Crystal record: GdSbO4 (P2/c)

GdSbO4 was built from GdTaO4 (P2/c) by replacing Ta by Sb.

Structure relaxed by PBEsol in our DFT code. Also run on that structure: the hybrid HSE06 (VASP). Relaxed separately: the machine-learned potential PET-OMat-S.

Computing times, on virtual CPUs of a shared AMD EPYC server
Method | k-points | One run
PBEsol (our DFT code) | 5×5×5 | 81 s on 1 CPU
r2SCAN (VASP) | 5×5×5 | not given
SCAN+rVV10 (VASP) | 5×5×5 | not given
HSE06 (VASP) | 3×3×3 | not given
HSE12s (our DFT code) | 3×3×3 | 63 s on 2 CPUs
PET-OMat-S | n/a | under 1 s on 1 CPU
One run is the wall time to compute the 12-atom cell from scratch, at fixed geometry with those k-points, plus any analysis of its bands, orbitals and charges, which differs between methods. Semilocal runs correct the energies, forces and stresses of HSE06 (VASP) and HSE12s (our DFT code) for a coarse k-mesh, and a single run's time leaves them out.

Spin-orbit coupling is left out of the properties listed below, though the crystal holds Sb. PBEsol: Without U the 4f levels lie too near the Fermi level. HSE06: An open 4f shell can settle in one of several states. The HSE06 k-mesh is coarse, which can put its gap about 0.05 eV off. Bulk GdSbO4 was computed with parallel spins. At its relaxed geometry under PBEsol, the lower of two antiparallel starts ends within 15 meV per magnetic atom, so the true order is left open.

Property | Method and value
Band gap (eV) | PBEsol gives 2.16, HSE06 gives 3.94
Formation energy (eV/atom) | PBEsol gives −2.400
Spin moment per atom (μB) | PBEsol gives 1.17, HSE06 gives 1.17
Volume per atom (Å³) | PBEsol gives 12.78, PET-OMat-S gives 13.36
Bulk modulus (GPa) | PBEsol gives 130, PET-OMat-S gives 112
Harmonic-mean electron mass (m_e) | PBEsol gives 0.397

In PBEsol the valence edge is mainly O p; the conduction edge is mainly O p, Sb s and O s.

At 0 K, PBEsol finds no imaginary vibration at the zone centre.

data_GdSbO4
_symmetry_space_group_name_H-M 'P2/c'
_symmetry_Int_Tables_number 13
_cell_length_a 5.199
_cell_length_b 5.541
_cell_length_c 5.372
_cell_angle_alpha 90
_cell_angle_beta 97.66
_cell_angle_gamma 90
loop_
_atom_site_label
_atom_site_fract_x
_atom_site_fract_y
_atom_site_fract_z
O1 0.2467 0.0914 0.105
O2 0.2753 0.5686 0.0136
Gd1 0 0.2169 0.75
Sb1 0.5 0.3223 0.25